Hexagonal W3Ta2C5 from first principles

This crystal was built from W3Mo2C5 (P-6m2; itself made from WC by substitution) by replacing Mo by Ta.

Our DFT code relaxed the cell in r2SCAN, with our DFT code's soft PAW datasets, plane waves to 500 eV, Gaussian smearing of 0.1 eV. A copy was also relaxed with the hybrid HSE06 (our DFT code).

Computing times, on virtual CPUs of a shared AMD EPYC server
Method | k-points | One run
r2SCAN (our DFT code) | 12×12×2 | 46 s on 1 CPU
r2SCAN+SOC (our DFT code) | 12×12×2 | 85 s on 1 CPU
r2SCAN-L (VASP) | 12×12×2 | not given
HSE06 (our DFT code) | 11×11×2 | 40 s on 4 CPUs
One run is the wall time to compute the 10-atom cell from scratch, at fixed geometry with those k-points, plus any analysis of its bands, orbitals and charges, which differs between methods.

The formation energy's elemental references include diamond-cubic C. The resistivity is only the part that phonons cause in a perfect, ordered crystal, by the Boltzmann equation with harmonic phonons and no thermal expansion. In tests, half of 74 compounds measured 1.1 to 2 times r2SCAN's value, or 1.2 to 2.1 times PBEsol's, in part from their defects. A quarter measured more, carbides often several times as much, and a few about a third less than was computed. Spin-orbit coupling is left out, and can matter with Ta or W: in tests with Ta, W, Re, Ir and Pt, leaving it out put the resistivity 4 to 36% low. The mean over directions is the inverse of the mean conductivity, and is near a polycrystal's value. HSE06 tends to make a metal's bands too wide and its moments too large, so a GGA is often nearer to measurement.

The crystal is hexagonal (P-6m2). Its primitive cell in POSCAR format:
W3Ta2C5
1.0
2.9583 0 0
-1.4791 2.5619 0
0 0 14.2633
C Ta W
5 2 3
Direct
0.6667 0.3333 0.0964
0.6667 0.3333 0.3053
0.6667 0.3333 0.5
0.6667 0.3333 0.6947
0.6667 0.3333 0.9036
0 0 0.2003
0 0 0.7997
0 0 0
0 0 0.4008
0 0 0.5992

Property | Method and value
Formation energy (eV/atom) | r2SCAN gives −0.261, HSE06 gives −0.227
Volume per atom (Å³) | r2SCAN gives 10.81, HSE06 gives 10.69
Resistivity from phonons at 300 K (mean over directions), in μΩ cm | r2SCAN gives 31.6

It has no band gap in r2SCAN, and the states at the Fermi level are mainly Ta d and W d. It has none in HSE06 either.

At 0 K, r2SCAN finds no imaginary vibration in a supercell of 500 atoms.